Relaxed structures: Y2O3

In Y2O3, one Y atom in 12 (site 2 of 3) was replaced by Sr, Ba or Pb. All runs used one cell of 30 atoms, in which the atoms and the lattice relaxed.

Y2O3 (C2/m), relaxed in HSE06:
{"group": "C2/m", "cell": {"a": 13.936, "b": 3.48, "c": 8.593, "beta": 100.31}, "sites": [["O", "2a", 0, 0, 0], ["O", "4i", 0.0293, 0, 0.6573], ["O", "4i", 0.1275, 0.5, 0.282], ["O", "4i", 0.1746, 0.5, 0.9697], ["O", "4i", 0.2069, 0.5, 0.6228], ["Y", "4i", 0.0325, 0.5, 0.8137], ["Y", "4i", 0.1355, 0, 0.4878], ["Y", "4i", 0.1908, 0, 0.137]]}

Y2O3 (C2/m), relaxed in PBEsol0:
{"group": "C2/m", "cell": {"a": 13.776, "b": 3.459, "c": 8.527, "beta": 100.1}, "sites": [["O", "2a", 0, 0, 0], ["O", "4i", 0.0286, 0, 0.6567], ["O", "4i", 0.1278, 0.5, 0.2827], ["O", "4i", 0.1747, 0.5, 0.9702], ["O", "4i", 0.2066, 0.5, 0.6235], ["Y", "4i", 0.033, 0.5, 0.8132], ["Y", "4i", 0.1354, 0, 0.4871], ["Y", "4i", 0.1903, 0, 0.137]]}

Sr substituting for Y (site 2 of 3) in Y2O3 (C2/m), 1 in 12, spin-polarized, relaxed in HSE06:
30
Lattice="0.0108 -7.0929 -0.0182 7.0074 -1.784 -0.1042 -1.653 3.5709 8.4892" pbc="T T T"
O 4.588 -3.573 0.022
O 0.029 -3.509 -0.008
O 4.613 -7.105 0.098
Y 2.487 -3.531 1.112
Sr 2.459 -7.126 1.19
Y 6.452 -7.084 1.305
Y 6.127 -3.591 1.582
O 1.431 -5.119 2.453
O 1.255 -1.964 2.514
O 5.934 -5.475 2.744
O 6.221 -1.696 2.775
O 3.996 -3.461 2.851
O 3.378 -0.065 3.598
Y 0.878 -3.574 4.124
Y 4.232 -5.194 4.222
Y 4.534 -1.812 4.224
Y 1.12 0.013 4.221
O 1.951 -5.225 5.212
O 1.37 -1.823 5.472
O -0.855 -3.617 5.55
O -0.647 0.139 5.602
O 4.099 -3.414 5.824
O 3.875 -0.106 5.869
Y -0.734 -1.758 6.76
Y -0.982 1.79 7.043
Y 2.804 -1.807 7.232
Y 2.892 1.821 7.273
O 0.856 1.721 8.119
O 0.824 -1.677 8.23
O 5.298 -5.315 8.278

Sr substituting for Y (site 2 of 3) in Y2O3 (C2/m), 1 in 12, spin-polarized, relaxed in PBEsol:
30
Lattice="0.0058 -7.0259 -0.0018 6.9395 -1.7622 -0.0586 -1.5846 3.5165 8.4896" pbc="T T T"
O 0.015 -3.484 0.018
O 4.565 -7.033 0.13
O 4.519 -3.527 0.142
Y 2.463 -3.486 1.15
Sr 2.426 -7.053 1.185
Y 6.349 -7.028 1.383
Y 6.055 -3.554 1.67
O 1.406 -5.082 2.466
O 1.248 -1.942 2.53
O 5.913 -5.414 2.824
O 6.155 -1.681 2.839
O 3.922 -3.447 2.937
O 3.365 -0.062 3.438
Y 0.918 -3.551 4.148
Y 1.155 -0.018 4.182
Y 4.203 -5.221 4.277
Y 4.446 -1.751 4.287
O 1.984 -5.215 5.21
O 1.461 -1.811 5.471
O -0.789 -3.59 5.563
O -0.612 0.114 5.586
O 4.075 -3.403 5.912
O 3.927 -0.093 6.046
Y -0.696 -1.742 6.761
Y -0.945 1.759 7.027
Y 2.866 -1.776 7.265
Y 2.948 1.758 7.284
O 0.91 1.666 8.12
O 0.863 -1.655 8.235
O 5.298 -5.268 8.351

Sr substituting for Y (site 2 of 3) in Y2O3 (C2/m), 1 in 12, spin-polarized, relaxed in r2SCAN:
30
Lattice="0.0088 -7.0923 -0.0124 7.0093 -1.7818 -0.0842 -1.6296 3.5631 8.5163" pbc="T T T"
O 0.026 -3.507 -0.003
O 4.613 -7.105 0.118
O 4.581 -3.566 0.066
Y 2.487 -3.525 1.128
Sr 2.455 -7.124 1.195
Y 6.44 -7.092 1.339
Y 6.129 -3.589 1.614
O 1.43 -5.128 2.469
O 1.259 -1.958 2.526
O 5.946 -5.471 2.78
O 6.214 -1.697 2.81
O 3.98 -3.464 2.894
O 3.382 -0.062 3.555
Y 0.901 -3.579 4.145
Y 1.136 0.003 4.219
Y 4.244 -5.215 4.257
Y 4.521 -1.801 4.268
O 1.974 -5.24 5.229
O 1.414 -1.825 5.491
O -0.831 -3.619 5.57
O -0.636 0.13 5.613
O 4.108 -3.425 5.882
O 3.912 -0.094 5.972
Y -0.715 -1.759 6.785
Y -0.964 1.783 7.059
Y 2.841 -1.806 7.272
Y 2.927 1.809 7.297
O 0.883 1.708 8.139
O 5.328 -5.318 8.342
O 0.847 -1.676 8.26

Sr substituting for Y (site 2 of 3) in Y2O3 (C2/m), 1 in 12, spin-polarized, relaxed in PBEsol0:
30
Lattice="0.0113 -7.0474 -0.0218 6.9296 -1.7733 -0.097 -1.6261 3.5526 8.422" pbc="T T T"
O 0.028 -3.486 -0.01
O 4.538 -3.548 0.02
O 4.562 -7.059 0.104
Y 2.464 -3.503 1.102
Sr 2.432 -7.083 1.183
Y 6.387 -7.038 1.298
Y 6.06 -3.566 1.573
O 1.431 -5.09 2.446
O 1.253 -1.948 2.499
O 5.876 -5.44 2.726
O 3.964 -3.438 2.822
O 6.164 -1.684 2.76
O 3.343 -0.064 3.566
Y 0.876 -3.549 4.093
Y 4.185 -5.163 4.188
Y 4.481 -1.801 4.196
Y 1.11 0.016 4.185
O 1.932 -5.191 5.172
O 1.351 -1.81 5.439
O -0.852 -3.59 5.5
O -0.641 0.14 5.559
O 4.047 -3.394 5.785
O 3.831 -0.102 5.808
Y -0.716 -1.746 6.705
Y -0.97 1.783 6.983
Y 2.788 -1.792 7.177
Y 2.878 1.819 7.214
O 0.856 1.72 8.056
O 5.247 -5.276 8.214
O 0.823 -1.665 8.175

Ba substituting for Y (site 2 of 3) in Y2O3 (C2/m), 1 in 12, spin-polarized, relaxed in HSE06:
30
Lattice="0.0109 -7.1498 0.0012 7.019 -1.7989 -0.14 -1.7065 3.5752 8.5538" pbc="T T T"
O 4.68 -7.162 -0.001
O 4.61 -3.603 0.007
O 0.047 -3.519 0.025
Y 2.471 -3.55 1.103
Ba 2.513 -7.192 1.274
Y 6.481 -7.138 1.275
Y 6.104 -3.648 1.596
O 1.424 -5.076 2.471
O 1.2 -2.036 2.584
O 5.869 -5.561 2.724
O 4.023 -3.476 2.837
O 6.245 -1.7 2.759
O 3.352 -0.083 3.724
Y 4.191 -5.215 4.239
Y 0.817 -3.633 4.165
Y 4.547 -1.836 4.236
Y 1.081 -0.028 4.301
O 1.93 -5.283 5.24
O 1.292 -1.87 5.527
O -0.923 -3.677 5.599
O -0.678 0.125 5.664
O 4.089 -3.435 5.794
O 3.829 -0.147 5.937
Y -0.781 -1.804 6.808
Y -1.055 1.786 7.108
Y 2.766 -1.831 7.256
Y 2.86 1.779 7.289
O 0.821 1.67 8.124
O 5.266 -5.361 8.285
O 0.786 -1.674 8.272

Ba substituting for Y (site 2 of 3) in Y2O3 (C2/m), 1 in 12, spin-polarized, relaxed in PBEsol:
30
Lattice="0.0089 -7.0996 0.0104 6.9663 -1.7842 -0.1152 -1.6659 3.5387 8.5284" pbc="T T T"
O 4.649 -7.116 0.024
O 0.05 -3.5 0.039
O 4.557 -3.577 0.062
Y 2.453 -3.52 1.12
Ba 2.49 -7.145 1.265
Y 6.425 -7.093 1.309
Y 6.056 -3.614 1.636
O 1.426 -5.05 2.48
O 1.202 -2.018 2.59
O 5.847 -5.518 2.757
O 6.2 -1.684 2.786
O 3.992 -3.451 2.863
O 3.327 -0.076 3.62
Y 4.163 -5.202 4.25
Y 0.829 -3.613 4.168
Y 4.497 -1.797 4.26
Y 1.096 -0.042 4.268
O 1.942 -5.264 5.225
O 1.316 -1.861 5.521
O -0.901 -3.655 5.591
O -0.658 0.115 5.642
O 4.056 -3.417 5.823
O 3.84 -0.147 6.009
Y -0.756 -1.789 6.787
Y -1.039 1.763 7.084
Y 2.791 -1.824 7.249
Y 2.887 1.742 7.269
O 0.85 1.638 8.093
O 5.252 -5.339 8.31
O 0.805 -1.674 8.258

Ba substituting for Y (site 2 of 3) in Y2O3 (C2/m), 1 in 12, spin-polarized, relaxed in r2SCAN:
30
Lattice="0.0099 -7.1558 0.0029 7.025 -1.7994 -0.1278 -1.6926 3.576 8.5802" pbc="T T T"
O 4.69 -7.17 0.009
O 4.61 -3.605 0.029
O 0.052 -3.527 0.028
Y 2.471 -3.551 1.113
Ba 2.518 -7.201 1.28
Y 6.483 -7.147 1.297
Y 6.11 -3.645 1.616
O 1.43 -5.086 2.488
O 1.205 -2.037 2.593
O 5.878 -5.562 2.747
O 6.246 -1.699 2.784
O 4.018 -3.474 2.862
O 3.357 -0.079 3.707
Y 0.83 -3.636 4.183
Y 4.197 -5.224 4.262
Y 4.543 -1.828 4.268
Y 1.091 -0.028 4.306
O 1.941 -5.293 5.257
O 1.316 -1.871 5.545
O -0.913 -3.679 5.616
O -0.671 0.121 5.678
O 4.091 -3.444 5.836
O 3.852 -0.142 5.999
Y -0.771 -1.804 6.832
Y -1.044 1.786 7.127
Y 2.79 -1.834 7.285
Y 2.888 1.776 7.311
O 0.841 1.664 8.142
O 5.287 -5.372 8.332
O 0.801 -1.676 8.299

Ba substituting for Y (site 2 of 3) in Y2O3 (C2/m), 1 in 12, spin-polarized, relaxed in PBEsol0:
30
Lattice="0.0117 -7.0991 -0.0054 6.9468 -1.7871 -0.1296 -1.6761 3.558 8.4852" pbc="T T T"
O 4.634 -7.111 0.007
O 4.562 -3.577 0.006
O 0.046 -3.498 0.018
Y 2.455 -3.522 1.094
Ba 2.489 -7.145 1.265
Y 6.42 -7.088 1.272
Y 6.047 -3.617 1.584
O 1.423 -5.047 2.464
O 1.2 -2.02 2.56
O 5.818 -5.52 2.709
O 6.186 -1.688 2.747
O 3.988 -3.448 2.812
O 3.32 -0.079 3.694
Y 0.819 -3.6 4.132
Y 4.149 -5.177 4.206
Y 4.498 -1.821 4.21
Y 1.074 -0.017 4.26
O 1.916 -5.243 5.198
O 1.287 -1.849 5.485
O -0.91 -3.64 5.55
O -0.669 0.127 5.618
O 4.04 -3.412 5.761
O 3.799 -0.137 5.872
Y -0.764 -1.784 6.756
Y -1.035 1.781 7.045
Y 2.756 -1.811 7.198
Y 2.854 1.781 7.229
O 0.827 1.671 8.058
O 5.222 -5.321 8.226
O 0.791 -1.659 8.211

Pb substituting for Y (site 2 of 3) in Y2O3 (C2/m), 1 in 12, spin-polarized, relaxed in HSE06:
30
Lattice="-0.0009 -6.974 0.0044 7.0274 -1.7426 -0.0053 -1.5381 3.4815 8.4648" pbc="T T T"
O 4.56 -6.955 0.241
O 4.512 -3.501 0.241
Pb 2.545 -6.976 1.179
Y 2.489 -3.478 1.199
Y 6.341 -6.974 1.54
Y 6.243 -3.506 1.592
O 1.341 -5.11 2.456
O 1.289 -1.87 2.458
O 6.023 -5.267 2.878
O 6.124 -1.725 2.879
O 3.639 -3.467 3.157
O 3.51 -0.022 3.259
Y 1.181 -0.005 4.116
Y 1.12 -3.493 4.16
Y 4.332 -5.215 4.336
Y 4.394 -1.757 4.34
O 1.999 -5.234 5.27
O 1.921 -1.745 5.299
O -0.618 -3.498 5.565
O -0.577 0.009 5.561
O 4.151 -3.459 6.046
O 4.139 -0.032 6.065
Y -0.8 -1.741 6.872
Y -0.824 1.742 6.909
Y 3.012 -1.736 7.277
Y 3.063 1.725 7.306
O 0.94 -1.736 8.211
O 0.968 1.73 8.198
O 5.477 -1.743 8.444
O 5.322 1.738 8.356

Pb substituting for Y (site 2 of 3) in Y2O3 (C2/m), 1 in 12, spin-polarized, relaxed in PBEsol:
30
Lattice="-0.0002 -6.9593 0.0026 6.9687 -1.7397 0.0054 -1.5122 3.4764 8.4466" pbc="T T T"
O 4.518 -6.948 0.242
O 4.488 -3.489 0.243
Pb 2.477 -6.964 1.183
Y 2.476 -3.471 1.193
Y 6.28 -6.959 1.545
Y 6.171 -3.498 1.621
O 1.351 -5.096 2.446
O 1.295 -1.867 2.446
O 6.007 -5.261 2.899
O 6.099 -1.715 2.895
O 3.659 -3.461 3.132
O 3.491 -0.019 3.273
Y 1.178 -0.002 4.112
Y 1.112 -3.485 4.153
Y 4.309 -5.205 4.342
Y 4.365 -1.751 4.341
O 1.98 -5.217 5.259
O 1.908 -1.745 5.288
O -0.576 0.012 5.545
O -0.615 -3.49 5.554
O 4.113 -3.457 6.036
O 4.099 -0.023 6.058
Y -0.777 -1.733 6.852
Y -0.81 1.735 6.897
Y 3.007 -1.732 7.273
Y 3.042 1.724 7.292
O 0.95 -1.706 8.184
O 0.971 1.702 8.167
O 5.419 -1.741 8.429
O 5.313 1.741 8.367

Pb substituting for Y (site 2 of 3) in Y2O3 (C2/m), 1 in 12, spin-polarized, relaxed in r2SCAN:
30
Lattice="-0.0005 -6.996 0.0028 7.0287 -1.7485 0.0044 -1.5264 3.4945 8.4938" pbc="T T T"
O 4.558 -6.979 0.246
O 4.517 -3.511 0.248
Pb 2.529 -6.999 1.188
Y 2.491 -3.489 1.202
Y 6.336 -6.996 1.554
Y 6.235 -3.515 1.613
O 1.348 -5.124 2.467
O 1.295 -1.876 2.468
O 6.039 -5.284 2.902
O 6.135 -1.728 2.902
O 3.657 -3.478 3.164
O 3.522 -0.02 3.285
Y 1.188 -0.003 4.131
Y 1.127 -3.503 4.174
Y 4.343 -5.232 4.362
Y 4.4 -1.761 4.364
O 2 -5.248 5.293
O 1.927 -1.751 5.321
O -0.613 -3.508 5.582
O -0.572 0.01 5.577
O 4.156 -3.473 6.074
O 4.144 -0.027 6.093
Y -0.783 -1.745 6.893
Y -0.81 1.747 6.931
Y 3.027 -1.74 7.31
Y 3.072 1.733 7.334
O 0.954 -1.73 8.234
O 0.98 1.727 8.22
O 5.343 1.746 8.399
O 5.484 -1.748 8.481
